Relaxed structures: VPt3S2Se6

Sheets with different numbers of (100) layers were taken from layered VPt3S2Se6, stacked as in the bulk. Indices refer to the conventional cell of the ordered crystal (Pm). Each sheet stands free in vacuum, and its atoms and in-plane lattice relaxed.

A sheet of VPt3S2Se6 (Pm), 1 layer, spin-polarized, relaxed in rVV10:
12
Lattice="12.4204 0 0 0 3.6539 0 0 0 15.9379" pbc="T T F"
Se 8.262 0 6.258
Se 11.325 1.827 6.634
Se 5.256 1.827 6.676
S 2.047 0 6.863
Pt 9.093 1.827 7.915
V 6.593 0 7.999
Pt 12.377 0 8.073
Pt 3.148 1.827 8.074
Se 10.165 0 9.34
Se 4.308 0 9.36
S 7.169 1.827 9.438
Se 0.989 1.827 9.503

A sheet of VPt3S2Se6 (Pm), 2 layers, spin-polarized, relaxed in rVV10:
24
Lattice="12.473 0 0 0 3.6771 0 0 0 21.2781" pbc="T T F"
Se 8.331 0 6.128
Se 11.439 1.839 6.528
Se 5.308 1.839 6.58
S 2.124 0 6.792
Pt 9.184 1.839 7.781
V 6.661 0 7.86
Pt 0.018 0 7.979
Pt 3.216 1.839 8.011
Se 10.272 0 9.182
Se 4.383 0 9.276
S 7.225 1.839 9.285
Se 1.034 1.839 9.414
Se 8.183 0 11.825
Se 11.236 1.839 12.041
S 2.005 0 12.225
Se 5.256 1.839 12.166
Pt 12.354 0 13.421
Pt 9.038 1.839 13.433
Pt 3.081 1.839 13.453
V 6.539 0 13.566
Se 4.192 0 14.785
Se 10.195 0 14.786
Se 0.913 1.839 14.846
S 7.119 1.839 14.984
